Crystal record: Ti2SiGe (P21)

This crystal was built from Cr2SiGe (P21; itself made from CrSi by substitution) by replacing Cr by Ti.

Method
The geometry is from PBE (420 eV cutoff) under symmetry constraints. Single-point runs followed with r2SCAN. Values from the machine-learned potential SevenNet-l3i5 follow a separate relaxation.

Computing times, on virtual CPUs of a shared Intel Xeon (Granite Rapids) server
Method | k-points | One run
PBE | 8×8×8 | 3 min on 2 CPUs
r2SCAN | 8×8×8 | 4.2 min on 1 CPU
SevenNet-l3i5 | n/a | under 1 s on 1 CPU
One run is the wall time to compute the 8-atom cell from scratch, at fixed geometry with those k-points, plus any analysis of its bands, orbitals and charges, which differs between methods.

A machine-learned potential finds that this structure, once disturbed, distorts and gains at least 18 meV per atom. The density of states is a broadened average over interpolated bands, and can be 20% or more from the value at the Fermi level itself.

Structure
data_Ti2SiGe
_symmetry_space_group_name_H-M 'P21'
_symmetry_Int_Tables_number 4
_cell_length_a 5.002
_cell_length_b 5.022
_cell_length_c 5.056
_cell_angle_alpha 90
_cell_angle_beta 97.71
_cell_angle_gamma 90
loop_
_atom_site_label
_atom_site_fract_x
_atom_site_fract_y
_atom_site_fract_z
Si1 0.128 0.8394 0.4362
Ti1 0.3586 0.347 0.387
Ti2 0.8431 0.1552 0.0826
Ge1 0.3073 0.1584 0.8783

Stability
At 0 K, SevenNet-l3i5 finds it unstable against strain.

Properties
Method | Formation energy (eV/atom) | Volume per atom (Å³) | Density of states at E_F (states/eV per atom)
PBE | −0.497 | 15.73 | 0.63
SevenNet-l3i5 | −0.568 | 15.98 | n/a
r2SCAN | n/a | n/a | 0.57

It has no band gap in PBE, and the states at the Fermi level are mainly Ti d.